Crystal record: Ba2CN2I2 (C2/m)

The starting structure is a calculated one, made by putting other elements into a structure from the Materials Project or the Crystallography Open Database and relaxing it with the learned potential PET-OMat.

Method
The geometry is from r2SCAN (VASP, 520 eV cutoff) under symmetry constraints. Single-point runs followed with the hybrid HSE06 (Quantum ESPRESSO).

Computing times, on virtual CPUs of a shared Intel Xeon server
Method | k-points | One run
r2SCAN (VASP) | 6×6×3 | not given
GLLB-SC (GPAW) | 6×6×3 | not given
HSE06 (Quantum ESPRESSO) | 3×3×2 | 3.5 min on 16 CPUs
PBE0 (Quantum ESPRESSO) | 3×3×2 | 4.3 min on 16 CPUs
HSE06+BSE (VASP) | 6×6×3 | not given
One run is the wall time to compute the 7-atom cell from scratch, at fixed geometry with those k-points, plus any analysis of its bands, orbitals and charges, which differs between methods. The time of a method with +BSE in its name includes its semilocal bands and screening, but not the run whose gap it borrows.

The HSE06 k-mesh misses a band edge, which was reached by a step of 0.16 eV along the r2SCAN bands. Spin-orbit coupling is left out of the properties listed below, though the crystal holds I. The formation energy's elemental references include diamond-cubic C and the I2 molecule. For the thermal conductivity, force constants were fitted to randomly displaced supercells, with k-meshes of their own, for the phonons' Boltzmann equation with three-phonon, four-phonon and isotope scattering. The crystal is perfect, ordered and at its 0 K volume, and conduction and scattering by electrons are left out. With r2SCAN or PBEsol, half of about 90 measured crystals came within a fifth and nine in ten within a factor of 2, not counting the softest and most anharmonic, for which no value is given. Heat that tunnels between modes is added, by Wigner's formula. Where no program gave Born charges under r2SCAN, PBEsol's were used, which in eleven tests changed a value by up to 4%. Where vibrations are sensitive to thermal motion, as here, PBEsol has typically come out a sixth too low. A learned potential lacks long-range dipole forces, and is typically 10 to 25% from DFT.

Properties
Property | r2SCAN | HSE06
Band gap (eV) | 3.98 | 4.72
Formation energy (eV/atom) | −1.543 | n/a
Volume per atom (Å³) | 30.09 | n/a
Mean lattice thermal conductivity at 300 K (W/(m K)) | 1.01 | n/a

In r2SCAN the gap is indirect; the valence edge is mainly N p and I p; the conduction edge is mainly Ba d. GLLB-SC in the program GPAW disagrees on the band gap, giving 6.42 eV. rMS-RPBEl in the program VASP has no result, as its relaxation didn't settle in 14 steps. Excitons were added by the Bethe-Salpeter equation (HSE06+BSE, in VASP), on PBEsol bands moved rigidly to the gap of HSE06. In tests, such excitons' binding energies lay up to 35% above those of published calculations. The ions are held still. In a polar crystal their screening weakens the real binding, at times severalfold if it is well under 1 eV. The equation's k-mesh and limited bands can put its refractive index 5% off, or 10% near the absorption edge. HSE06's gap is often 1 to 3 eV too narrow in a wide-gap crystal, and about 1 eV in a thin film, which puts the excitons too low by as much, and an index up to 15% too high. In HSE06+BSE, the lowest direct exciton's binding energy is 1.10 eV, the lowest bright exciton's energy is 4.06 eV and the mean refractive index at 589 nm is 2.11. The binding energy counts from the smallest direct gap, and that exciton is dark or weak.

Stability
At 0 K, r2SCAN finds no imaginary vibration at the zone centre, though local-orbital vdW-DF-C09 in the program SIESTA finds almost no stiffness against one strain.

Structure
data_Ba2CN2I2
_symmetry_space_group_name_H-M 'C2/m'
_symmetry_Int_Tables_number 12
_cell_length_a 10.831
_cell_length_b 4.821
_cell_length_c 8.101
_cell_angle_alpha 90
_cell_angle_beta 95.25
_cell_angle_gamma 90
loop_
_atom_site_label
_atom_site_fract_x
_atom_site_fract_y
_atom_site_fract_z
C1 0 0 0
N1 0.8922 0 0.039
I1 0.6339 0 0.3448
Ba1 0.3257 0 0.1916